Relaxed structures: WSTe

In WSTe, every W atom was replaced by Nb, Hf or Re. Each began in the structure of WSTe, and the atoms and the lattice relaxed within its symmetry.

WSTe (R3m), unstable to distortion according to a learned potential, relaxed in PBE+D3(BJ) (VASP):
{"group": "R3m", "cell": {"a": 3.275, "c": 19.383}, "sites": [["S", "3a", 0, 0, 0.7527], ["Te", "3a", 0, 0, 0.2382], ["W", "3a", 0, 0, 0.0091]]}

NbSTe (R3m), relaxed in PBE+D3(BJ) (VASP):
{"group": "R3m", "cell": {"a": 3.456, "c": 19.172}, "sites": [["Nb", "3a", 0, 0, 0.9908], ["S", "3a", 0, 0, 0.2489], ["Te", "3a", 0, 0, 0.7603]]}

HfSTe (R3m), relaxed in PBE+D3(BJ) (VASP):
{"group": "R3m", "cell": {"a": 3.741, "c": 19.051}, "sites": [["Hf", "3a", 0, 0, 0.0106], ["S", "3a", 0, 0, 0.746], ["Te", "3a", 0, 0, 0.2434]]}

ReSTe (R3m), unstable to distortion according to a learned potential, relaxed in PBE+D3(BJ) (VASP):
{"group": "R3m", "cell": {"a": 3.208, "c": 19.626}, "sites": [["Re", "3a", 0, 0, 0.0114], ["S", "3a", 0, 0, 0.7519], ["Te", "3a", 0, 0, 0.2367]]}

ReSTe (R3m), held on the lattice of WSTe, relaxed in PBE+D3(BJ) (VASP):
{"group": "R3m", "cell": {"a": 3.274, "c": 19.385}, "sites": [["Re", "3a", 0, 0, 0.9884], ["S", "3a", 0, 0, 0.249], ["Te", "3a", 0, 0, 0.7626]]}
